Relaxed structures: Mo2Ru4CuAl

In Mo2Ru4CuAl, every Cu atom was replaced by Rh, Ag or Ir. Each began in the structure of Mo2Ru4CuAl, and the atoms and the lattice relaxed within its symmetry.

Mo2Ru4CuAl (R-3m), relaxed in vdW-DF-cx (VASP):
{"group": "R-3m", "cell": {"a": 4.267, "c": 20.917}, "sites": [["Al", "3a", 0, 0, 0], ["Cu", "3b", 0, 0, 0.5], ["Mo", "6c", 0, 0, 0.2466], ["Ru", "6c", 0, 0, 0.1228], ["Ru", "6c", 0, 0, 0.3734]]}

Mo2Ru4CuAl (R-3m), relaxed in BEEF-vdW (VASP):
{"group": "R-3m", "cell": {"a": 4.318, "c": 21.163}, "sites": [["Al", "3a", 0, 0, 0], ["Cu", "3b", 0, 0, 0.5], ["Mo", "6c", 0, 0, 0.2468], ["Ru", "6c", 0, 0, 0.1225], ["Ru", "6c", 0, 0, 0.3732]]}

Mo2Ru4CuAl (R-3m), relaxed in r2SCAN+SOC (our DFT code):
{"group": "R-3m", "cell": {"a": 4.279, "c": 20.974}, "sites": [["Al", "3a", 0, 0, 0], ["Cu", "3b", 0, 0, 0.5], ["Mo", "6c", 0, 0, 0.2467], ["Ru", "6c", 0, 0, 0.1226], ["Ru", "6c", 0, 0, 0.3733]]}

Mo2Ru4CuAl (R-3m), relaxed in HSE06 (our DFT code):
{"group": "R-3m", "cell": {"a": 4.259, "c": 20.877}, "sites": [["Al", "3a", 0, 0, 0], ["Cu", "3b", 0, 0, 0.5], ["Mo", "6c", 0, 0, 0.2468], ["Ru", "6c", 0, 0, 0.1224], ["Ru", "6c", 0, 0, 0.3731]]}

Mo2Ru4RhAl (R-3m), unstable to distortion according to a learned potential, relaxed in PBEsol (our DFT code):
{"group": "R-3m", "cell": {"a": 4.28, "c": 21.152}, "sites": [["Al", "3a", 0, 0, 0], ["Mo", "6c", 0, 0, 0.2393], ["Rh", "3b", 0, 0, 0.5], ["Ru", "6c", 0, 0, 0.1136], ["Ru", "6c", 0, 0, 0.3739]]}

Mo2Ru4RhAl (R-3m), unstable to distortion according to a learned potential, relaxed in r2SCAN+SOC (our DFT code):
{"group": "R-3m", "cell": {"a": 4.3, "c": 21.225}, "sites": [["Al", "3a", 0, 0, 0], ["Mo", "6c", 0, 0, 0.2404], ["Rh", "3b", 0, 0, 0.5], ["Ru", "6c", 0, 0, 0.1138], ["Ru", "6c", 0, 0, 0.3736]]}

Mo2Ru4RhAl (R-3m), unstable to distortion according to a learned potential, relaxed in HSE06 (our DFT code):
{"group": "R-3m", "cell": {"a": 4.276, "c": 21.129}, "sites": [["Al", "3a", 0, 0, 0], ["Mo", "6c", 0, 0, 0.2389], ["Rh", "3b", 0, 0, 0.5], ["Ru", "6c", 0, 0, 0.1131], ["Ru", "6c", 0, 0, 0.3744]]}

Mo2Ru4AgAl (R-3m), relaxed in r2SCAN (our DFT code):
{"group": "R-3m", "cell": {"a": 4.336, "c": 21.306}, "sites": [["Ag", "3b", 0, 0, 0.5], ["Al", "3a", 0, 0, 0], ["Mo", "6c", 0, 0, 0.2479], ["Ru", "6c", 0, 0, 0.1182], ["Ru", "6c", 0, 0, 0.3706]]}

Mo2Ru4AgAl (R-3m), relaxed in PBEsol (our DFT code):
{"group": "R-3m", "cell": {"a": 4.314, "c": 21.202}, "sites": [["Ag", "3b", 0, 0, 0.5], ["Al", "3a", 0, 0, 0], ["Mo", "6c", 0, 0, 0.2475], ["Ru", "6c", 0, 0, 0.1184], ["Ru", "6c", 0, 0, 0.3708]]}

Mo2Ru4AgAl (R-3m), relaxed in vdW-DF-cx (VASP):
{"group": "R-3m", "cell": {"a": 4.32, "c": 21.226}, "sites": [["Ag", "3b", 0, 0, 0.5], ["Al", "3a", 0, 0, 0], ["Mo", "6c", 0, 0, 0.2474], ["Ru", "6c", 0, 0, 0.1186], ["Ru", "6c", 0, 0, 0.3709]]}

Mo2Ru4AgAl (R-3m), relaxed in BEEF-vdW (VASP):
{"group": "R-3m", "cell": {"a": 4.375, "c": 21.516}, "sites": [["Ag", "3b", 0, 0, 0.5], ["Al", "3a", 0, 0, 0], ["Mo", "6c", 0, 0, 0.248], ["Ru", "6c", 0, 0, 0.1181], ["Ru", "6c", 0, 0, 0.3705]]}

Mo2Ru4AgAl (R-3m), relaxed in r2SCAN+SOC (our DFT code):
{"group": "R-3m", "cell": {"a": 4.336, "c": 21.307}, "sites": [["Ag", "3b", 0, 0, 0.5], ["Al", "3a", 0, 0, 0], ["Mo", "6c", 0, 0, 0.2479], ["Ru", "6c", 0, 0, 0.1183], ["Ru", "6c", 0, 0, 0.3706]]}

Mo2Ru4AgAl (R-3m), relaxed in HSE06 (our DFT code):
{"group": "R-3m", "cell": {"a": 4.314, "c": 21.193}, "sites": [["Ag", "3b", 0, 0, 0.5], ["Al", "3a", 0, 0, 0], ["Mo", "6c", 0, 0, 0.248], ["Ru", "6c", 0, 0, 0.1181], ["Ru", "6c", 0, 0, 0.3705]]}

Mo2Ru4IrAl (R-3m), unstable to distortion according to a learned potential, relaxed in PBEsol (our DFT code):
{"group": "R-3m", "cell": {"a": 4.28, "c": 21.296}, "sites": [["Al", "3a", 0, 0, 0], ["Ir", "3b", 0, 0, 0.5], ["Mo", "6c", 0, 0, 0.2369], ["Ru", "6c", 0, 0, 0.1117], ["Ru", "6c", 0, 0, 0.3747]]}

Mo2Ru4IrAl (R-3m), unstable to distortion according to a learned potential, relaxed in r2SCAN+SOC (our DFT code):
{"group": "R-3m", "cell": {"a": 4.299, "c": 21.374}, "sites": [["Al", "3a", 0, 0, 0], ["Ir", "3b", 0, 0, 0.5], ["Mo", "6c", 0, 0, 0.2374], ["Ru", "6c", 0, 0, 0.1117], ["Ru", "6c", 0, 0, 0.3746]]}

Mo2Ru4IrAl (R-3m), unstable to distortion according to a learned potential, relaxed in HSE06 (our DFT code):
{"group": "R-3m", "cell": {"a": 4.274, "c": 21.261}, "sites": [["Al", "3a", 0, 0, 0], ["Ir", "3b", 0, 0, 0.5], ["Mo", "6c", 0, 0, 0.2372], ["Ru", "6c", 0, 0, 0.1115], ["Ru", "6c", 0, 0, 0.3749]]}

Mo2Ru4AgAl (R-3m), held on the lattice of Mo2Ru4CuAl, relaxed in r2SCAN (our DFT code):
{"group": "R-3m", "cell": {"a": 4.279, "c": 20.973}, "sites": [["Ag", "3b", 0, 0, 0.5], ["Al", "3a", 0, 0, 0], ["Mo", "6c", 0, 0, 0.2476], ["Ru", "6c", 0, 0, 0.1185], ["Ru", "6c", 0, 0, 0.3707]]}

Mo2Ru4AgAl (R-3m), held on the lattice of Mo2Ru4CuAl, relaxed in PBEsol (our DFT code):
{"group": "R-3m", "cell": {"a": 4.259, "c": 20.882}, "sites": [["Ag", "3b", 0, 0, 0.5], ["Al", "3a", 0, 0, 0], ["Mo", "6c", 0, 0, 0.2473], ["Ru", "6c", 0, 0, 0.1186], ["Ru", "6c", 0, 0, 0.3709]]}

Mo2Ru4AgAl (R-3m), held on the lattice of Mo2Ru4CuAl, relaxed in r2SCAN+SOC (our DFT code):
{"group": "R-3m", "cell": {"a": 4.279, "c": 20.974}, "sites": [["Ag", "3b", 0, 0, 0.5], ["Al", "3a", 0, 0, 0], ["Mo", "6c", 0, 0, 0.2476], ["Ru", "6c", 0, 0, 0.1185], ["Ru", "6c", 0, 0, 0.3707]]}

Mo2Ru4AgAl (R-3m), held on the lattice of Mo2Ru4CuAl, relaxed in HSE06 (our DFT code):
{"group": "R-3m", "cell": {"a": 4.259, "c": 20.876}, "sites": [["Ag", "3b", 0, 0, 0.5], ["Al", "3a", 0, 0, 0], ["Mo", "6c", 0, 0, 0.2477], ["Ru", "6c", 0, 0, 0.1184], ["Ru", "6c", 0, 0, 0.3706]]}
